Relaxed structures: C28H14S2

In C28H14S2, every H atom was replaced by F, Cl or Br. Each began in the structure of C28H14S2, and the atoms and the lattice relaxed within its symmetry.

C28F14S2 (P-1), relaxed in rVV10:
{"group": "P-1", "cell": {"a": 9.376, "b": 10.765, "c": 12.134, "alpha": 64.29, "beta": 86.57, "gamma": 74.2}, "sites": [["C", "2i", 0.0023, 0.8787, 0.2669], ["C", "2i", 0.0174, 0.1962, 0.9005], ["C", "2i", 0.0191, 0.706, 0.049], ["C", "2i", 0.0302, 0.8739, 0.6913], ["C", "2i", 0.0411, 0.7437, 0.6812], ["C", "2i", 0.0437, 0.7741, 0.2147], ["C", "2i", 0.0706, 0.2575, 0.3927], ["C", "2i", 0.0972, 0.0065, 0.3626], ["C", "2i", 0.113, 0.8816, 0.3431], ["C", "2i", 0.1276, 0.5764, 0.1084], ["C", "2i", 0.1365, 0.0189, 0.7602], ["C", "2i", 0.1476, 0.8859, 0.7532], ["C", "2i", 0.1569, 0.6434, 0.2713], ["C", "2i", 0.1616, 0.6244, 0.744], ["C", "2i", 0.1908, 0.142, 0.4468], ["C", "2i", 0.1981, 0.5484, 0.2175], ["C", "2i", 0.2087, 0.0125, 0.4353], ["C", "2i", 0.2324, 0.7589, 0.4069], ["C", "2i", 0.268, 0.7628, 0.8133], ["C", "2i", 0.2717, 0.6348, 0.8081], ["C", "2i", 0.2738, 0.0456, 0.7866], ["C", "2i", 0.2932, 0.1851, 0.7346], ["C", "2i", 0.3258, 0.8886, 0.4955], ["C", "2i", 0.3344, 0.7649, 0.4829], ["C", "2i", 0.3991, 0.9327, 0.8549], ["C", "2i", 0.4224, 0.213, 0.7571], ["C", "2i", 0.4606, 0.8994, 0.1671], ["C", "2i", 0.4726, 0.0387, 0.1208], ["F", "2i", 0.0491, 0.2629, 0.0584], ["F", "2i", 0.056, 0.3738, 0.414], ["F", "2i", 0.1145, 0.0682, 0.9705], ["F", "2i", 0.165, 0.4816, 0.0596], ["F", "2i", 0.1715, 0.4957, 0.746], ["F", "2i", 0.1881, 0.2993, 0.6557], ["F", "2i", 0.2937, 0.152, 0.5139], ["F", "2i", 0.3074, 0.4245, 0.2728], ["F", "2i", 0.3379, 0.8721, 0.1408], ["F", "2i", 0.3564, 0.1491, 0.0514], ["F", "2i", 0.3845, 0.5161, 0.8696], ["F", "2i", 0.429, 0.8838, 0.5717], ["F", "2i", 0.4367, 0.3475, 0.7053], ["F", "2i", 0.444, 0.6452, 0.5486], ["S", "2i", 0.2537, 0.5896, 0.4112], ["S", "2i", 0.4085, 0.7499, 0.9107]]}

C28F14S2 (P-1), relaxed in r2SCAN+D3(BJ):
{"group": "P-1", "cell": {"a": 9.361, "b": 10.753, "c": 12.127, "alpha": 64.98, "beta": 87.55, "gamma": 74.82}, "sites": [["C", "2i", 0.0031, 0.8804, 0.2669], ["C", "2i", 0.0179, 0.7094, 0.0489], ["C", "2i", 0.018, 0.1938, 0.9003], ["C", "2i", 0.0276, 0.875, 0.6891], ["C", "2i", 0.0375, 0.7462, 0.6779], ["C", "2i", 0.0431, 0.7767, 0.2146], ["C", "2i", 0.0746, 0.2557, 0.3959], ["C", "2i", 0.0985, 0.0067, 0.3649], ["C", "2i", 0.1136, 0.8835, 0.3438], ["C", "2i", 0.1245, 0.581, 0.1082], ["C", "2i", 0.1344, 0.0184, 0.7604], ["C", "2i", 0.1446, 0.887, 0.752], ["C", "2i", 0.1549, 0.6476, 0.2709], ["C", "2i", 0.1574, 0.6286, 0.7396], ["C", "2i", 0.1931, 0.1411, 0.4504], ["C", "2i", 0.1944, 0.5529, 0.2174], ["C", "2i", 0.2094, 0.0128, 0.4383], ["C", "2i", 0.2323, 0.7625, 0.4068], ["C", "2i", 0.2638, 0.7654, 0.8118], ["C", "2i", 0.2668, 0.6387, 0.8053], ["C", "2i", 0.2714, 0.0448, 0.7883], ["C", "2i", 0.2911, 0.1827, 0.7375], ["C", "2i", 0.3258, 0.8906, 0.4978], ["C", "2i", 0.3342, 0.7685, 0.4835], ["C", "2i", 0.3959, 0.9333, 0.8554], ["C", "2i", 0.4207, 0.2104, 0.7597], ["C", "2i", 0.4623, 0.9006, 0.1664], ["C", "2i", 0.475, 0.0383, 0.121], ["F", "2i", 0.0484, 0.2597, 0.0578], ["F", "2i", 0.0629, 0.3708, 0.4155], ["F", "2i", 0.1132, 0.0687, 0.969], ["F", "2i", 0.1608, 0.4883, 0.0593], ["F", "2i", 0.1681, 0.5031, 0.7386], ["F", "2i", 0.1875, 0.2942, 0.6604], ["F", "2i", 0.2955, 0.1512, 0.517], ["F", "2i", 0.301, 0.4315, 0.272], ["F", "2i", 0.3395, 0.8741, 0.1418], ["F", "2i", 0.3598, 0.1459, 0.0541], ["F", "2i", 0.3771, 0.5225, 0.8658], ["F", "2i", 0.4281, 0.8864, 0.5734], ["F", "2i", 0.4349, 0.3423, 0.7094], ["F", "2i", 0.4422, 0.6517, 0.5477], ["S", "2i", 0.2527, 0.5957, 0.4091], ["S", "2i", 0.4033, 0.7533, 0.9096]]}
